Tetragonal LuGaO3 from first principles

This crystal was derived from ScAlO3 (I4/mcm; itself made from LaAlO3 by substitution) by replacing Sc by Lu, then replacing Al by Ga.

Method
We optimised the atoms and lattice with plane-wave PBE in VASP, keeping the symmetry. We then ran the hybrid HSE06@PBE (GPAW) and rSCAN (VASP) on the result. For comparison we relaxed it with the machine-learned potential MACE-MPA-0.

Computing times, on virtual CPUs of a shared server
Method | k-points | One run
PBE (VASP) | 8×8×8 | not given
rSCAN (VASP) | 8×8×8 | not given
HSE06@PBE (GPAW) | 5×5×5 | 12 min on 8 CPUs
MACE-MPA-0 | n/a | under 1 s on 1 CPU
One run is the wall time to compute the 10-atom cell from scratch, at fixed geometry with those k-points, plus any analysis of its bands, orbitals and charges, which differs between methods.

A machine-learned potential finds that this structure, once disturbed, distorts and gains at least 137 meV per atom. PBE (VASP): With the Lu_3 pseudopotential, Lu's bonds to O and F come out up to about 1% shorter than in all-electron runs with the same functional, and volumes up to 4% smaller.

Structure
{"space_group": "I4/mcm (No. 140)", "abc_angstrom": [5.383, 5.383, 7.564], "angles": [90, 90, 90], "sites": [["O", "8h", 0.1706, 0.3294, 0], ["O", "4a", 0, 0, 0.25], ["Ga", "4c", 0, 0, 0], ["Lu", "4b", 0, 0.5, 0.25]]}

Lu has 4 O at 2.29 Å; Ga has 6 O at 1.89 to 2.00 Å.

Properties
Band gap (eV): PBE gives 3.61, HSE06@PBE gives 5.31, rSCAN gives 4.31
Formation energy (eV/atom): PBE gives −2.558, MACE-MPA-0 gives −2.722
Volume per atom (Å³): PBE gives 10.96, MACE-MPA-0 gives 10.95
Harmonic-mean electron mass (m_e): PBE gives 0.334

In PBE the valence edge is mainly O p; the conduction edge is mainly Lu s and O s.

Stability
At 0 K, MACE-MPA-0 finds it unstable, with imaginary vibration at the zone centre (down to 245i cm⁻¹).